Crystal record: Au2SnBi2 (P21/m)

The starting structure is a calculated one from the Alexandria database (agm005827527).

Structure relaxed by PBEsol in our DFT code. Relaxed separately: the machine-learned potential MACE-MPA-0.

Computing times, on virtual CPUs of a shared AMD EPYC server
Method | k-points | One run
PBEsol (our DFT code) | 7×5×3 | 76 s on 1 CPU
r2SCAN (VASP) | 7×5×3 | not given
TM (VASP) | 7×5×3 | not given
HSE06 (our DFT code) | 7×5×3 | 76 s on 6 CPUs
MACE-MPA-0 | n/a | under 1 s on 1 CPU
One run is the wall time to compute the 10-atom cell from scratch, at fixed geometry with those k-points, plus any analysis of its bands, orbitals and charges, which differs between methods.

PBEsol: This metal's shear constants change too much with the k-mesh or smearing to give. The density of states is a broadened average over interpolated bands, and can be 20% or more from the value at the Fermi level itself.

Property | Method and value
Formation energy (eV/atom) | PBEsol gives −0.039, MACE-MPA-0 gives −0.060
Volume per atom (Å³) | PBEsol gives 26.00, MACE-MPA-0 gives 27.39
Bulk modulus (GPa) | PBEsol gives 69, MACE-MPA-0 gives 47
Density of states at E_F (states/eV per atom) | PBEsol gives 0.39
Highest phonon at Γ (cm⁻¹) | PBEsol gives 146, MACE-MPA-0 gives 131

It has no band gap in PBEsol. It has none in HSE06 either.

At 0 K, PBEsol finds no imaginary vibration at the zone centre.

The crystal is monoclinic (P21/m). Its primitive cell in fractional coordinates:
a, b, c = 4.316, 5.729, 10.519 Å; α, β, γ = 91.77°, 90°, 90°
Sn 0.25 0.1681 0.7029
Sn 0.75 0.8319 0.2971
Au 0.25 0.8341 0.5133
Au 0.75 0.1659 0.4867
Au 0.25 0.773 0.131
Au 0.75 0.227 0.869
Bi 0.25 0.4134 0.3549
Bi 0.75 0.5866 0.6451
Bi 0.25 0.2549 0.0497
Bi 0.75 0.7451 0.9503